Tetragonal PtGeSeTe from first principles

PtGeSeTe was modelled from SnGeSeTe (P4/mmm; itself made from GeSe by substitution) by replacing Sn by Pt.

How was it computed?
Our DFT code relaxed the cell in r2SCAN, with our DFT code's soft PAW datasets, plane waves to 500 eV, Gaussian smearing of 0.1 eV. A copy was also relaxed with PBEsol (VASP) and the machine-learned potential PET-OMat-S.

Computing times, on virtual CPUs of a shared Intel Xeon (Granite Rapids) server
Method | k-points | One run
r2SCAN (our DFT code) | 8×8×6 | 68 s on 1 CPU
r2SCAN (GPAW) | 8×8×6 | not given
PBEsol (VASP) | 8×8×6 | not given
SCAN (VASP) | 8×8×6 | not given
HSE06 (our DFT code) | 5×5×3 | 86 s on 1 CPU
PET-OMat-S | n/a | under 1 s on 1 CPU
One run is the wall time to compute the 4-atom cell from scratch, at fixed geometry with those k-points, plus any analysis of its bands, orbitals and charges, which differs between methods.

A machine-learned potential finds that this structure, once disturbed, distorts and gains at least 21 meV per atom. The Fermi velocity is from interpolated bands, which at times puts it 10 to 20% too low. The density of states is a broadened average over interpolated bands, and can be 20% or more from the value at the Fermi level itself.

Where are the atoms?
Tetragonal, P4/mmm (No. 123), with a = 3.905 Å, c = 5.587 Å
Ge 1a (0, 0, 0)
Se 1c (1/2, 1/2, 0)
Pt 1d (1/2, 1/2, 1/2)
Te 1b (0, 0, 1/2)

What is known of its stability?
At 0 K, local-orbital PBEsol in the program CP2K finds it unstable, with imaginary vibration at the zone centre (down to 77i cm⁻¹).

What does the calculation predict?
Property | r2SCAN | PBEsol | PET-OMat-S
Formation energy (eV/atom) | −0.100 | −0.145 | −0.137
Volume per atom (Å³) | 21.30 | 20.75 | 21.67
Bulk modulus (GPa) | n/a | n/a | 84
Density of states at E_F (states/eV per atom) | 0.35 | 0.37 | n/a
Shear modulus (GPa) | n/a | n/a | 32
Debye temperature from elasticity (K) | n/a | n/a | 226
Highest phonon at Γ (cm⁻¹) | n/a | n/a | 150
Mean Fermi velocity (10⁵ m/s) | 10.5 | 10.0 | n/a

It has no band gap in r2SCAN. Local-orbital PBEsol in the program CP2K disagrees on the highest TO phonon at Γ, giving 191 cm⁻¹.